Relaxed structures: CrPt12Zn3

Biaxial strain was applied to CrPt12Zn3 in the (001) plane. Positive strain is tensile. The atoms and the rest of the lattice relaxed, so that the only stress is the imposed one.

CrPt12Zn3 (P4/mmm), spin-polarized, relaxed in r2SCAN+rVV10:
{"group": "P4/mmm", "cell": {"a": 3.88, "c": 15.504}, "sites": [["Cr", "1a", 0, 0, 0], ["Pt", "1c", 0.5, 0.5, 0], ["Pt", "1d", 0.5, 0.5, 0.5], ["Pt", "2h", 0.5, 0.5, 0.2492], ["Pt", "4i", 0, 0.5, 0.1236], ["Pt", "4i", 0, 0.5, 0.3748], ["Zn", "1b", 0, 0, 0.5], ["Zn", "2g", 0, 0, 0.2514]]}

CrPt12Zn3 (P4/mmm), spin-polarized, relaxed in HSE06:
{"group": "P4/mmm", "cell": {"a": 3.894, "c": 15.535}, "sites": [["Cr", "1a", 0, 0, 0], ["Pt", "1c", 0.5, 0.5, 0], ["Pt", "1d", 0.5, 0.5, 0.5], ["Pt", "2h", 0.5, 0.5, 0.2491], ["Pt", "4i", 0, 0.5, 0.1233], ["Pt", "4i", 0, 0.5, 0.3749], ["Zn", "1b", 0, 0, 0.5], ["Zn", "2g", 0, 0, 0.2517]]}

CrPt12Zn3 (P4/mmm), -0.5% biaxial strain in the (001) plane, spin-polarized, relaxed in r2SCAN:
{"group": "P4/mmm", "cell": {"a": 3.876, "c": 15.662}, "sites": [["Cr", "1a", 0, 0, 0], ["Pt", "1c", 0.5, 0.5, 0], ["Pt", "1d", 0.5, 0.5, 0.5], ["Pt", "2h", 0.5, 0.5, 0.2491], ["Pt", "4i", 0, 0.5, 0.1236], ["Pt", "4i", 0, 0.5, 0.3748], ["Zn", "1b", 0, 0, 0.5], ["Zn", "2g", 0, 0, 0.2514]]}

CrPt12Zn3 (P4/mmm), -0.5% biaxial strain in the (001) plane, spin-polarized, relaxed in PBEsol:
{"group": "P4/mmm", "cell": {"a": 3.849, "c": 15.566}, "sites": [["Cr", "1a", 0, 0, 0], ["Pt", "1c", 0.5, 0.5, 0], ["Pt", "1d", 0.5, 0.5, 0.5], ["Pt", "2h", 0.5, 0.5, 0.2483], ["Pt", "4i", 0, 0.5, 0.1218], ["Pt", "4i", 0, 0.5, 0.3745], ["Zn", "1b", 0, 0, 0.5], ["Zn", "2g", 0, 0, 0.2509]]}

CrPt12Zn3 (P4/mmm), -0.5% biaxial strain in the (001) plane, spin-polarized, relaxed in HSE06:
{"group": "P4/mmm", "cell": {"a": 3.874, "c": 15.633}, "sites": [["Cr", "1a", 0, 0, 0], ["Pt", "1c", 0.5, 0.5, 0], ["Pt", "1d", 0.5, 0.5, 0.5], ["Pt", "2h", 0.5, 0.5, 0.249], ["Pt", "4i", 0, 0.5, 0.1232], ["Pt", "4i", 0, 0.5, 0.3749], ["Zn", "1b", 0, 0, 0.5], ["Zn", "2g", 0, 0, 0.2516]]}

CrPt12Zn3 (P4/mmm), -1% biaxial strain in the (001) plane, spin-polarized, relaxed in r2SCAN:
{"group": "P4/mmm", "cell": {"a": 3.856, "c": 15.755}, "sites": [["Cr", "1a", 0, 0, 0], ["Pt", "1c", 0.5, 0.5, 0], ["Pt", "1d", 0.5, 0.5, 0.5], ["Pt", "2h", 0.5, 0.5, 0.249], ["Pt", "4i", 0, 0.5, 0.1235], ["Pt", "4i", 0, 0.5, 0.3748], ["Zn", "1b", 0, 0, 0.5], ["Zn", "2g", 0, 0, 0.2513]]}

CrPt12Zn3 (P4/mmm), -1% biaxial strain in the (001) plane, spin-polarized, relaxed in PBEsol:
{"group": "P4/mmm", "cell": {"a": 3.83, "c": 15.659}, "sites": [["Cr", "1a", 0, 0, 0], ["Pt", "1c", 0.5, 0.5, 0], ["Pt", "1d", 0.5, 0.5, 0.5], ["Pt", "2h", 0.5, 0.5, 0.2482], ["Pt", "4i", 0, 0.5, 0.1217], ["Pt", "4i", 0, 0.5, 0.3745], ["Zn", "1b", 0, 0, 0.5], ["Zn", "2g", 0, 0, 0.2508]]}

CrPt12Zn3 (P4/mmm), -1% biaxial strain in the (001) plane, spin-polarized, relaxed in HSE06:
{"group": "P4/mmm", "cell": {"a": 3.855, "c": 15.729}, "sites": [["Cr", "1a", 0, 0, 0], ["Pt", "1c", 0.5, 0.5, 0], ["Pt", "1d", 0.5, 0.5, 0.5], ["Pt", "2h", 0.5, 0.5, 0.2489], ["Pt", "4i", 0, 0.5, 0.1231], ["Pt", "4i", 0, 0.5, 0.3749], ["Zn", "1b", 0, 0, 0.5], ["Zn", "2g", 0, 0, 0.2514]]}

CrPt12Zn3 (P4/mmm), -1.5% biaxial strain in the (001) plane, spin-polarized, relaxed in r2SCAN:
{"group": "P4/mmm", "cell": {"a": 3.837, "c": 15.85}, "sites": [["Cr", "1a", 0, 0, 0], ["Pt", "1c", 0.5, 0.5, 0], ["Pt", "1d", 0.5, 0.5, 0.5], ["Pt", "2h", 0.5, 0.5, 0.249], ["Pt", "4i", 0, 0.5, 0.1234], ["Pt", "4i", 0, 0.5, 0.3748], ["Zn", "1b", 0, 0, 0.5], ["Zn", "2g", 0, 0, 0.2512]]}

CrPt12Zn3 (P4/mmm), -1.5% biaxial strain in the (001) plane, spin-polarized, relaxed in PBEsol:
{"group": "P4/mmm", "cell": {"a": 3.811, "c": 15.751}, "sites": [["Cr", "1a", 0, 0, 0], ["Pt", "1c", 0.5, 0.5, 0], ["Pt", "1d", 0.5, 0.5, 0.5], ["Pt", "2h", 0.5, 0.5, 0.2482], ["Pt", "4i", 0, 0.5, 0.1216], ["Pt", "4i", 0, 0.5, 0.3745], ["Zn", "1b", 0, 0, 0.5], ["Zn", "2g", 0, 0, 0.2507]]}

CrPt12Zn3 (P4/mmm), -1.5% biaxial strain in the (001) plane, spin-polarized, relaxed in r2SCAN+rVV10:
{"group": "P4/mmm", "cell": {"a": 3.822, "c": 15.787}, "sites": [["Cr", "1a", 0, 0, 0], ["Pt", "1c", 0.5, 0.5, 0], ["Pt", "1d", 0.5, 0.5, 0.5], ["Pt", "2h", 0.5, 0.5, 0.249], ["Pt", "4i", 0, 0.5, 0.1233], ["Pt", "4i", 0, 0.5, 0.3747], ["Zn", "1b", 0, 0, 0.5], ["Zn", "2g", 0, 0, 0.2511]]}

CrPt12Zn3 (P4/mmm), -1.5% biaxial strain in the (001) plane, spin-polarized, relaxed in HSE06:
{"group": "P4/mmm", "cell": {"a": 3.835, "c": 15.822}, "sites": [["Cr", "1a", 0, 0, 0], ["Pt", "1c", 0.5, 0.5, 0], ["Pt", "1d", 0.5, 0.5, 0.5], ["Pt", "2h", 0.5, 0.5, 0.2489], ["Pt", "4i", 0, 0.5, 0.1229], ["Pt", "4i", 0, 0.5, 0.3748], ["Zn", "1b", 0, 0, 0.5], ["Zn", "2g", 0, 0, 0.2513]]}

CrPt12Zn3 (P4/mmm), -1.5% biaxial strain in the (001) plane, other dimensions held, spin-polarized, relaxed in r2SCAN:
{"group": "P4/mmm", "cell": {"a": 3.837, "c": 15.567}, "sites": [["Cr", "1a", 0, 0, 0], ["Pt", "1c", 0.5, 0.5, 0], ["Pt", "1d", 0.5, 0.5, 0.5], ["Pt", "2h", 0.5, 0.5, 0.2491], ["Pt", "4i", 0, 0.5, 0.1235], ["Pt", "4i", 0, 0.5, 0.3748], ["Zn", "1b", 0, 0, 0.5], ["Zn", "2g", 0, 0, 0.2512]]}

CrPt12Zn3 (P4/mmm), -1.5% biaxial strain in the (001) plane, other dimensions held, spin-polarized, relaxed in PBEsol:
{"group": "P4/mmm", "cell": {"a": 3.811, "c": 15.473}, "sites": [["Cr", "1a", 0, 0, 0], ["Pt", "1c", 0.5, 0.5, 0], ["Pt", "1d", 0.5, 0.5, 0.5], ["Pt", "2h", 0.5, 0.5, 0.2484], ["Pt", "4i", 0, 0.5, 0.122], ["Pt", "4i", 0, 0.5, 0.3745], ["Zn", "1b", 0, 0, 0.5], ["Zn", "2g", 0, 0, 0.2508]]}

CrPt12Zn3 (P4/mmm), -1.5% biaxial strain in the (001) plane, other dimensions held, spin-polarized, relaxed in HSE06:
{"group": "P4/mmm", "cell": {"a": 3.835, "c": 15.535}, "sites": [["Cr", "1a", 0, 0, 0], ["Pt", "1c", 0.5, 0.5, 0], ["Pt", "1d", 0.5, 0.5, 0.5], ["Pt", "2h", 0.5, 0.5, 0.249], ["Pt", "4i", 0, 0.5, 0.1233], ["Pt", "4i", 0, 0.5, 0.3749], ["Zn", "1b", 0, 0, 0.5], ["Zn", "2g", 0, 0, 0.2514]]}
